Relaxed structures: Mg2ZnC3N6

In Mg2ZnC3N6 at 16 GPa, every Mg atom was replaced by Ca, Cd or Sn. Each began in the structure of Mg2ZnC3N6, and the atoms and the lattice relaxed at 16 GPa within its symmetry.

Mg2ZnC3N6 (C2/m), at 16 GPa, relaxed in HSE06 (our DFT code):
{"group": "C2/m", "cell": {"a": 5.318, "b": 9.32, "c": 4.651, "beta": 102.92}, "sites": [["C", "2d", 0, 0.5, 0.5], ["C", "4h", 0, 0.167, 0.5], ["Mg", "4g", 0, 0.3333, 0], ["N", "4i", 0.1193, 0.5, 0.7539], ["N", "8j", 0.1229, 0.1671, 0.7523], ["Zn", "2a", 0, 0, 0]]}

Mg2ZnC3N6 (C2/m), at 16 GPa, relaxed in rev-vdW-DF2 (VASP):
{"group": "C2/m", "cell": {"a": 5.296, "b": 9.279, "c": 4.646, "beta": 101.88}, "sites": [["C", "2d", 0, 0.5, 0.5], ["C", "4h", 0, 0.1674, 0.5], ["Mg", "4g", 0, 0.3333, 0], ["N", "4i", 0.1224, 0.5, 0.7535], ["N", "8j", 0.1267, 0.1672, 0.7512], ["Zn", "2a", 0, 0, 0]]}

Mg2ZnC3N6 (C2/m), at 16 GPa, relaxed in N12 (VASP):
{"group": "C2/m", "cell": {"a": 5.254, "b": 9.218, "c": 4.64, "beta": 103.04}, "sites": [["C", "2d", 0, 0.5, 0.5], ["C", "4h", 0, 0.1676, 0.5], ["Mg", "4g", 0, 0.3334, 0], ["N", "4i", 0.1177, 0.5, 0.7543], ["N", "8j", 0.1222, 0.1675, 0.7523], ["Zn", "2a", 0, 0, 0]]}

Mg2ZnC3N6 (C2/m), at 16 GPa, relaxed in HISS+SOC (our DFT code):
{"group": "C2/m", "cell": {"a": 5.293, "b": 9.297, "c": 4.632, "beta": 102.72}, "sites": [["C", "2d", 0, 0.5, 0.5], ["C", "4h", 0, 0.1669, 0.5], ["Mg", "4g", 0, 0.3333, 0], ["N", "4i", 0.12, 0.5, 0.7524], ["N", "8j", 0.1229, 0.1669, 0.751], ["Zn", "2a", 0, 0, 0]]}

Ca2ZnC3N6 (C2/m), at 16 GPa, relaxed in HSE06 (our DFT code):
{"group": "C2/m", "cell": {"a": 5.696, "b": 10.006, "c": 4.79, "beta": 103.07}, "sites": [["C", "2d", 0, 0.5, 0.5], ["C", "4h", 0, 0.1523, 0.5], ["Ca", "4g", 0, 0.3335, 0], ["N", "4i", 0.1372, 0.5, 0.7345], ["N", "8j", 0.108, 0.1524, 0.7482], ["Zn", "2a", 0, 0, 0]]}

Ca2ZnC3N6 (C2/m), at 16 GPa, relaxed in PBEsol (our DFT code):
{"group": "C2/m", "cell": {"a": 5.614, "b": 9.903, "c": 4.747, "beta": 101.5}, "sites": [["C", "2d", 0, 0.5, 0.5], ["C", "4h", 0, 0.1527, 0.5], ["Ca", "4g", 0, 0.3337, 0], ["N", "4i", 0.1414, 0.5, 0.733], ["N", "8j", 0.1126, 0.1521, 0.7476], ["Zn", "2a", 0, 0, 0]]}

Ca2ZnC3N6 (C2/m), at 16 GPa, relaxed in r2SCAN (our DFT code):
{"group": "C2/m", "cell": {"a": 5.68, "b": 9.966, "c": 4.775, "beta": 102.48}, "sites": [["C", "2d", 0, 0.5, 0.5], ["C", "4h", 0, 0.1524, 0.5], ["Ca", "4g", 0, 0.3336, 0], ["N", "4i", 0.1397, 0.5, 0.7332], ["N", "8j", 0.1097, 0.1519, 0.7478], ["Zn", "2a", 0, 0, 0]]}

Ca2ZnC3N6 (C2/m), at 16 GPa, relaxed in rev-vdW-DF2 (VASP):
{"group": "C2/m", "cell": {"a": 5.632, "b": 9.929, "c": 4.762, "beta": 101.14}, "sites": [["C", "2d", 0, 0.5, 0.5], ["C", "4h", 0, 0.1536, 0.5], ["Ca", "4g", 0, 0.3337, 0], ["N", "4i", 0.1407, 0.5, 0.7317], ["N", "8j", 0.1145, 0.1529, 0.7452], ["Zn", "2a", 0, 0, 0]]}

Ca2ZnC3N6 (C2/m), at 16 GPa, relaxed in N12 (VASP):
{"group": "C2/m", "cell": {"a": 5.622, "b": 9.898, "c": 4.78, "beta": 103.06}, "sites": [["C", "2d", 0, 0.5, 0.5], ["C", "4h", 0, 0.1528, 0.5], ["Ca", "4g", 0, 0.3337, 0], ["N", "4i", 0.1366, 0.5, 0.7346], ["N", "8j", 0.107, 0.1526, 0.7478], ["Zn", "2a", 0, 0, 0]]}

Ca2ZnC3N6 (C2/m), at 16 GPa, relaxed in HISS+SOC (our DFT code):
{"group": "C2/m", "cell": {"a": 5.67, "b": 9.992, "c": 4.778, "beta": 102.98}, "sites": [["C", "2d", 0, 0.5, 0.5], ["C", "4h", 0, 0.1519, 0.5], ["Ca", "4g", 0, 0.3334, 0], ["N", "4i", 0.137, 0.5, 0.7331], ["N", "8j", 0.1072, 0.1521, 0.7472], ["Zn", "2a", 0, 0, 0]]}

ZnCd2C3N6 (C2/m), at 16 GPa, relaxed in HSE06 (our DFT code):
{"group": "C2/m", "cell": {"a": 5.631, "b": 9.821, "c": 4.786, "beta": 103.87}, "sites": [["C", "2d", 0, 0.5, 0.5], ["C", "4h", 0, 0.1558, 0.5], ["Cd", "4g", 0, 0.3337, 0], ["N", "4i", 0.1346, 0.5, 0.7396], ["N", "8j", 0.1074, 0.1551, 0.7515], ["Zn", "2a", 0, 0, 0]]}

ZnCd2C3N6 (C2/m), at 16 GPa, relaxed in PBEsol (our DFT code):
{"group": "C2/m", "cell": {"a": 5.568, "b": 9.713, "c": 4.761, "beta": 102.9}, "sites": [["C", "2d", 0, 0.5, 0.5], ["C", "4h", 0, 0.1557, 0.5], ["Cd", "4g", 0, 0.3338, 0], ["N", "4i", 0.1383, 0.5, 0.7393], ["N", "8j", 0.1102, 0.1546, 0.7524], ["Zn", "2a", 0, 0, 0]]}

ZnCd2C3N6 (C2/m), at 16 GPa, relaxed in r2SCAN (our DFT code):
{"group": "C2/m", "cell": {"a": 5.616, "b": 9.774, "c": 4.782, "beta": 103.46}, "sites": [["C", "2d", 0, 0.5, 0.5], ["C", "4h", 0, 0.1557, 0.5], ["Cd", "4g", 0, 0.3338, 0], ["N", "4i", 0.1367, 0.5, 0.7387], ["N", "8j", 0.1082, 0.1545, 0.7515], ["Zn", "2a", 0, 0, 0]]}

ZnCd2C3N6 (C2/m), at 16 GPa, relaxed in rev-vdW-DF2 (VASP):
{"group": "C2/m", "cell": {"a": 5.606, "b": 9.787, "c": 4.767, "beta": 102.25}, "sites": [["C", "2d", 0, 0.5, 0.5], ["C", "4h", 0, 0.1558, 0.5], ["Cd", "4g", 0, 0.3338, 0], ["N", "4i", 0.1399, 0.5, 0.7356], ["N", "8j", 0.1118, 0.1544, 0.7498], ["Zn", "2a", 0, 0, 0]]}

ZnCd2C3N6 (C2/m), at 16 GPa, relaxed in N12 (VASP):
{"group": "C2/m", "cell": {"a": 5.587, "b": 9.751, "c": 4.808, "beta": 104.64}, "sites": [["C", "2d", 0, 0.5, 0.5], ["C", "4h", 0, 0.1554, 0.5], ["Cd", "4g", 0, 0.3337, 0], ["N", "4i", 0.1328, 0.5, 0.7406], ["N", "8j", 0.1032, 0.1546, 0.752], ["Zn", "2a", 0, 0, 0]]}

ZnCd2C3N6 (C2/m), at 16 GPa, relaxed in HISS+SOC (our DFT code):
{"group": "C2/m", "cell": {"a": 5.596, "b": 9.803, "c": 4.762, "beta": 103.55}, "sites": [["C", "2d", 0, 0.5, 0.5], ["C", "4h", 0, 0.1556, 0.5], ["Cd", "4g", 0, 0.3336, 0], ["N", "4i", 0.1346, 0.5, 0.7381], ["N", "8j", 0.1081, 0.155, 0.75], ["Zn", "2a", 0, 0, 0]]}

ZnSn2C3N6 (C2/m), at 16 GPa, relaxed in HSE06 (our DFT code):
{"group": "C2/m", "cell": {"a": 5.475, "b": 10.859, "c": 5.231, "beta": 114.22}, "sites": [["C", "2d", 0, 0.5, 0.5], ["C", "4h", 0, 0.1327, 0.5], ["N", "4i", 0.0549, 0.5, 0.7499], ["N", "8j", 0.0183, 0.1373, 0.7389], ["Sn", "4g", 0, 0.3308, 0], ["Zn", "2a", 0, 0, 0]]}

ZnSn2C3N6 (C2/m), at 16 GPa, relaxed in PBEsol (our DFT code):
{"group": "C2/m", "cell": {"a": 5.36, "b": 10.652, "c": 5.243, "beta": 113.63}, "sites": [["C", "2d", 0, 0.5, 0.5], ["C", "4h", 0, 0.1329, 0.5], ["N", "4i", 0.0545, 0.5, 0.7506], ["N", "8j", 0.0139, 0.1389, 0.7388], ["Sn", "4g", 0, 0.3286, 0], ["Zn", "2a", 0, 0, 0]]}

ZnSn2C3N6 (C2/m), at 16 GPa, relaxed in r2SCAN (our DFT code):
{"group": "C2/m", "cell": {"a": 5.439, "b": 10.82, "c": 5.233, "beta": 114.13}, "sites": [["C", "2d", 0, 0.5, 0.5], ["C", "4h", 0, 0.1322, 0.5], ["N", "4i", 0.0549, 0.5, 0.7505], ["N", "8j", 0.0162, 0.1373, 0.7389], ["Sn", "4g", 0, 0.3302, 0], ["Zn", "2a", 0, 0, 0]]}

ZnSn2C3N6 (C2/m), at 16 GPa, relaxed in rev-vdW-DF2 (VASP):
{"group": "C2/m", "cell": {"a": 5.415, "b": 10.747, "c": 5.274, "beta": 114.76}, "sites": [["C", "2d", 0, 0.5, 0.5], ["C", "4h", 0, 0.1336, 0.5], ["N", "4i", 0.0509, 0.5, 0.7496], ["N", "8j", 0.0074, 0.1391, 0.7354], ["Sn", "4g", 0, 0.3286, 0], ["Zn", "2a", 0, 0, 0]]}

ZnSn2C3N6 (C2/m), at 16 GPa, relaxed in HISS+SOC (our DFT code):
{"group": "C2/m", "cell": {"a": 5.427, "b": 10.934, "c": 5.203, "beta": 114.24}, "sites": [["C", "2d", 0, 0.5, 0.5], ["C", "4h", 0, 0.1309, 0.5], ["N", "4i", 0.0462, 0.5, 0.7477], ["N", "8j", 0.0165, 0.135, 0.7378], ["Sn", "4g", 0, 0.3325, 0], ["Zn", "2a", 0, 0, 0]]}
